Relaxed structures: NbZrO4

A uniaxial stress strained NbZrO4 along [110]. Positive strain is tensile. Indices refer to the conventional cell of the ordered crystal (P4/mmm). On the cubic axes of the simpler crystal in which Zr and Nb aren't told apart, [110] is of the type <100>. The atoms and the rest of the lattice relaxed, so that the only stress is the imposed one.

NbZrO4 (P4/mmm), +1.2% uniaxial strain along [110], relaxed in PBEsol (Quantum ESPRESSO):
{"group": "Cmmm", "cell": {"a": 5.009, "b": 5.084, "c": 4.958}, "sites": [["Nb", "2c", 0, 0.5, 0.5], ["O", "8m", 0.25, 0.25, 0.2559], ["Zr", "2a", 0, 0, 0]]}

NbZrO4 (P4/mmm), +2.4% uniaxial strain along [110], relaxed in PBEsol (Quantum ESPRESSO):
{"group": "Cmmm", "cell": {"a": 4.994, "b": 5.145, "c": 4.944}, "sites": [["Nb", "2c", 0, 0.5, 0.5], ["O", "8m", 0.25, 0.25, 0.2562], ["Zr", "2a", 0, 0, 0]]}

NbZrO4 (P4/mmm), +3.6% uniaxial strain along [110], relaxed in PBEsol (Quantum ESPRESSO):
{"group": "Cmmm", "cell": {"a": 4.981, "b": 5.205, "c": 4.932}, "sites": [["Nb", "2c", 0, 0.5, 0.5], ["O", "8m", 0.25, 0.25, 0.2564], ["Zr", "2a", 0, 0, 0]]}

NbZrO4 (P4/mmm), +3.6% uniaxial strain along [110], other dimensions held, relaxed in PBEsol (Quantum ESPRESSO):
{"group": "Cmmm", "cell": {"a": 5.024, "b": 5.205, "c": 4.971}, "sites": [["Nb", "2c", 0, 0.5, 0.5], ["O", "8m", 0.25, 0.25, 0.2562], ["Zr", "2a", 0, 0, 0]]}
